Crystal record: WNi2Pt4Cu5 (Cm)

This crystal was built from WPt6Cu5 (Cmmm) by replacing 33.3% of the Pt by Ni in an ordered pattern.

We optimised the atoms and lattice with plane-wave r2SCAN in VASP, keeping the symmetry. For comparison we relaxed it with the machine-learned potential SevenNet-l3i5.

Computing times, on virtual CPUs of a shared Intel Xeon server
Method | k-points | One run
r2SCAN (VASP) | 9×9×4 | 8.1 min on 16 CPUs
SevenNet-l3i5 | n/a | under 1 s on 1 CPU
One run is the wall time to compute the 12-atom cell from scratch, at fixed geometry with those k-points, plus any analysis of its bands, orbitals and charges, which differs between methods.

The properties listed below are for a state with no moment on Ni. The density of states is a broadened average over interpolated bands, and can be 20% or more from the value at the Fermi level itself.

Method | Formation energy (eV/atom) | Volume per atom (Å³) | Bulk modulus (GPa) | Density of states within 0.4 eV of E_F (states/eV per atom)
r2SCAN | −0.139 | 13.07 | n/a | 0.52
SevenNet-l3i5 | −0.173 | 13.33 | 190 | n/a

It has no band gap in r2SCAN. The force field EAM has no result, as it relaxes the crystal to another structure.

At 0 K, SevenNet-l3i5 finds no imaginary vibration in a supercell of 48 atoms. Its r2SCAN energy of mixing from WPt6Cu5 and WNi6Cu5 in the Cmmm structure is −8 meV/atom.

The crystal is monoclinic (Cm). Its primitive cell in extended XYZ format, in Å:
12
Lattice="1.8947 -5.7135 -0.0181 1.8947 5.7135 0.0181 0 0.0228 7.2431" pbc="T T T"
Cu 1.895 -5.686 3.593
Cu 1.895 -1.906 7.231
Cu 1.895 1.923 0.014
Cu 1.895 -1.868 3.618
Cu 1.895 1.857 3.629
W 1.895 -5.694 0.002
Ni 1.895 0.007 1.736
Ni 1.895 -3.799 5.443
Pt 1.895 0.081 5.471
Pt 1.895 -3.857 1.812
Pt 1.895 3.761 5.42
Pt 1.895 3.878 1.833